Relaxed structures: Na2S

Biaxial strain was applied to Na2S in the (001) plane. Positive strain is tensile. The atoms and the rest of the lattice relaxed, so that the only stress is the imposed one.

Na2S (Fm-3m), relaxed in rVV10 (VASP):
{"group": "Fm-3m", "cell": {"a": 6.513}, "sites": [["Na", "8c", 0.25, 0.25, 0.25], ["S", "4a", 0, 0, 0]]}

Na2S (Fm-3m), relaxed in r2SCAN+D4 (VASP):
{"group": "Fm-3m", "cell": {"a": 6.474}, "sites": [["Na", "8c", 0.25, 0.25, 0.25], ["S", "4a", 0, 0, 0]]}

Na2S (Fm-3m), -2% biaxial strain in the (001) plane, relaxed in PBEsol (Quantum ESPRESSO):
{"group": "I4/mmm", "cell": {"a": 4.502, "c": 6.578}, "sites": [["Na", "4d", 0, 0.5, 0.25], ["S", "2a", 0, 0, 0]]}

Na2S (Fm-3m), -2% biaxial strain in the (001) plane, relaxed in rVV10 (VASP):
{"group": "I4/mmm", "cell": {"a": 4.513, "c": 6.597}, "sites": [["Na", "4d", 0, 0.5, 0.25], ["S", "2a", 0, 0, 0]]}

Na2S (Fm-3m), -2% biaxial strain in the (001) plane, relaxed in r2SCAN+D4 (VASP):
{"group": "I4/mmm", "cell": {"a": 4.484, "c": 6.565}, "sites": [["Na", "4d", 0, 0.5, 0.25], ["S", "2a", 0, 0, 0]]}

Na2S (Fm-3m), -2% biaxial strain in the (001) plane, relaxed in LDA (SIESTA):
{"group": "I4/mmm", "cell": {"a": 4.445, "c": 6.505}, "sites": [["Na", "4d", 0, 0.5, 0.25], ["S", "2a", 0, 0, 0]]}

Na2S (Fm-3m), -1% biaxial strain in the (001) plane, relaxed in PBEsol (Quantum ESPRESSO):
{"group": "I4/mmm", "cell": {"a": 4.548, "c": 6.537}, "sites": [["Na", "4d", 0, 0.5, 0.25], ["S", "2a", 0, 0, 0]]}

Na2S (Fm-3m), -1% biaxial strain in the (001) plane, relaxed in rVV10 (VASP):
{"group": "I4/mmm", "cell": {"a": 4.559, "c": 6.554}, "sites": [["Na", "4d", 0, 0.5, 0.25], ["S", "2a", 0, 0, 0]]}

Na2S (Fm-3m), -1% biaxial strain in the (001) plane, relaxed in r2SCAN+D4 (VASP):
{"group": "I4/mmm", "cell": {"a": 4.53, "c": 6.518}, "sites": [["Na", "4d", 0, 0.5, 0.25], ["S", "2a", 0, 0, 0]]}

Na2S (Fm-3m), -1% biaxial strain in the (001) plane, relaxed in LDA (SIESTA):
{"group": "I4/mmm", "cell": {"a": 4.49, "c": 6.46}, "sites": [["Na", "4d", 0, 0.5, 0.25], ["S", "2a", 0, 0, 0]]}

Na2S (Fm-3m), +1% biaxial strain in the (001) plane, relaxed in PBEsol (Quantum ESPRESSO):
{"group": "I4/mmm", "cell": {"a": 4.64, "c": 6.458}, "sites": [["Na", "4d", 0, 0.5, 0.25], ["S", "2a", 0, 0, 0]]}

Na2S (Fm-3m), +1% biaxial strain in the (001) plane, relaxed in rVV10 (VASP):
{"group": "I4/mmm", "cell": {"a": 4.651, "c": 6.472}, "sites": [["Na", "4d", 0, 0.5, 0.25], ["S", "2a", 0, 0, 0]]}

Na2S (Fm-3m), +1% biaxial strain in the (001) plane, relaxed in r2SCAN+D4 (VASP):
{"group": "I4/mmm", "cell": {"a": 4.621, "c": 6.437}, "sites": [["Na", "4d", 0, 0.5, 0.25], ["S", "2a", 0, 0, 0]]}

Na2S (Fm-3m), +1% biaxial strain in the (001) plane, relaxed in LDA (SIESTA):
{"group": "I4/mmm", "cell": {"a": 4.581, "c": 6.373}, "sites": [["Na", "4d", 0, 0.5, 0.25], ["S", "2a", 0, 0, 0]]}

Na2S (Fm-3m), +2% biaxial strain in the (001) plane, relaxed in PBEsol (Quantum ESPRESSO):
{"group": "I4/mmm", "cell": {"a": 4.686, "c": 6.422}, "sites": [["Na", "4d", 0, 0.5, 0.25], ["S", "2a", 0, 0, 0]]}

Na2S (Fm-3m), +2% biaxial strain in the (001) plane, relaxed in rVV10 (VASP):
{"group": "I4/mmm", "cell": {"a": 4.697, "c": 6.433}, "sites": [["Na", "4d", 0, 0.5, 0.25], ["S", "2a", 0, 0, 0]]}

Na2S (Fm-3m), +2% biaxial strain in the (001) plane, relaxed in r2SCAN+D4 (VASP):
{"group": "I4/mmm", "cell": {"a": 4.667, "c": 6.399}, "sites": [["Na", "4d", 0, 0.5, 0.25], ["S", "2a", 0, 0, 0]]}

Na2S (Fm-3m), +2% biaxial strain in the (001) plane, relaxed in LDA (SIESTA):
{"group": "I4/mmm", "cell": {"a": 4.626, "c": 6.334}, "sites": [["Na", "4d", 0, 0.5, 0.25], ["S", "2a", 0, 0, 0]]}

Na2S (Fm-3m), +2% biaxial strain in the (001) plane, other dimensions held, relaxed in PBEsol (Quantum ESPRESSO):
{"group": "I4/mmm", "cell": {"a": 4.686, "c": 6.497}, "sites": [["Na", "4d", 0, 0.5, 0.25], ["S", "2a", 0, 0, 0]]}

Na2S (Fm-3m), +2% biaxial strain in the (001) plane, other dimensions held, relaxed in rVV10 (VASP):
{"group": "I4/mmm", "cell": {"a": 4.697, "c": 6.513}, "sites": [["Na", "4d", 0, 0.5, 0.25], ["S", "2a", 0, 0, 0]]}

Na2S (Fm-3m), +2% biaxial strain in the (001) plane, other dimensions held, relaxed in r2SCAN+D4 (VASP):
{"group": "I4/mmm", "cell": {"a": 4.667, "c": 6.471}, "sites": [["Na", "4d", 0, 0.5, 0.25], ["S", "2a", 0, 0, 0]]}

Na2S (Fm-3m), +2% biaxial strain in the (001) plane, other dimensions held, relaxed in LDA (SIESTA):
{"group": "I4/mmm", "cell": {"a": 4.626, "c": 6.414}, "sites": [["Na", "4d", 0, 0.5, 0.25], ["S", "2a", 0, 0, 0]]}
